TaCo5 (P-62m)

This crystal was derived from TaCu5 (P4/mmm) by relaxing it anew from a structure of space group P-62m, then replacing Cu by Co.

How was it computed?
Structure relaxed by r2SCAN in the program VASP. Relaxed separately: PBEsol (VASP) and the machine-learned potential SevenNet-l3i5.

Computing times, on virtual CPUs of a shared Intel Xeon server
Method | k-points | One run
r2SCAN (VASP) | 9×9×8 | not given
r2SCAN (GPAW) | 9×9×8 | 3.1 min on 8 CPUs
PBEsol (VASP) | 9×9×8 | not given
MS-B86bl (VASP) | 9×9×8 | not given
SevenNet-l3i5 | n/a | under 1 s on 1 CPU
PBEsol+DMFT (w2dynamics) | 16×16×16 | not given
One run is the wall time to compute the 6-atom cell from scratch, at fixed geometry with those k-points, plus any analysis of its bands, orbitals and charges, which differs between methods. DMFT's k-points and times are for primitive cells, which can have fewer atoms, and one run covers its bands and all the iterations of its loop.

r2SCAN tends to overstate a metal's moments. The density of states is a broadened average over interpolated bands, and can be 20% or more from the value at the Fermi level itself. Bulk TaCo5 was computed with parallel spins. At its relaxed geometry under PBEsol, the lower of two antiparallel starts ends about 35 meV per magnetic atom higher, and no other order was tried. That test may not hold for r2SCAN, which finds much larger moments.

Where are the atoms?
The crystal is hexagonal (P-62m). Its primitive cell in POSCAR format:
TaCo5
1.0
4.4487 0 0
-2.2243 3.8527 0
0 0 4.0804
Co Ta
5 1
Direct
0.3333 0.6667 0
0.6667 0.3333 0
0.3638 0 0.5
0.6362 0.6362 0.5
0 0.3638 0.5
0 0 0

What is known of its stability?
At 0 K, SevenNet-l3i5 finds it unstable, with imaginary vibration in a supercell of 48 atoms (down to 44i cm⁻¹). In r2SCAN it is unstable against its elements.

What does the calculation predict?
Property | r2SCAN | PBEsol | SevenNet-l3i5
Formation energy (eV/atom) | 0.040 | −0.092 | −0.116
Spin moment per atom (μB) | 1.02 | 0.68 | n/a
Volume per atom (Å³) | 11.66 | 11.22 | 11.76
Bulk modulus (GPa) | n/a | n/a | 196
Density of states at E_F (states/eV per atom) | 0.95 | 1.05 | n/a

It has no band gap in r2SCAN, and the states at the Fermi level are mainly Co d. Dynamical mean-field theory (PBEsol+DMFT in w2dynamics; U = 7.3 eV and J = 0.88 eV on Co d) describes the paramagnet at 600 K. Such results depend on U and J. The paramagnet is a Fermi liquid. It has a mass enhancement of 1.7 and no large unscreened d moment.